Computed properties of GaAlPSb (P3m1)

This crystal was modelled from GaAlAsSb (P3m1; itself made from GaSb by substitution) by replacing As by P.

Structure relaxed by PBEsol in the program VASP. Relaxed separately: the machine-learned potential PET-MAD-S 1.6.

Computing times, on virtual CPUs of a shared server
Method | k-points | One run
PBEsol (VASP) | 10×10×6 | not given
rSCAN (GPAW) | 10×10×6 | 4 min on 4 CPUs
HSE03 (VASP) | 6×6×3 | not given
PET-MAD-S 1.6 | n/a | under 1 s on 1 CPU
One run is the wall time to compute the 4-atom cell from scratch, at fixed geometry with those k-points, plus any analysis of its bands, orbitals and charges, which differs between methods.

The formation energy's elemental references include orthorhombic P.

The crystal is trigonal (P3m1). Its primitive cell in extended XYZ format, in Å:
4
Lattice="4.0877 0 0 -2.0438 3.54 0 0 0 6.7792" pbc="T T T"
Al 2.044 1.18 0.173
Ga 0 0 3.249
P 2.044 1.18 2.549
Sb 0 0 5.891

Al has 1 P at 2.38 and 3 Sb at 2.59 Å; Ga has 3 P at 2.46 and 1 Sb at 2.64 Å.

Property | PBEsol | PET-MAD-S 1.6
Formation energy (eV/atom) | −0.174 | −0.298
Volume per atom (Å³) | 24.52 | 24.77
Bulk modulus (GPa) | 62 | 60
Shear modulus (GPa) | 33 | 34
Highest TO phonon at Γ (cm⁻¹) | 416 | 413

It has no band gap in PBEsol.

At 0 K, PBEsol finds no imaginary vibration at the zone centre.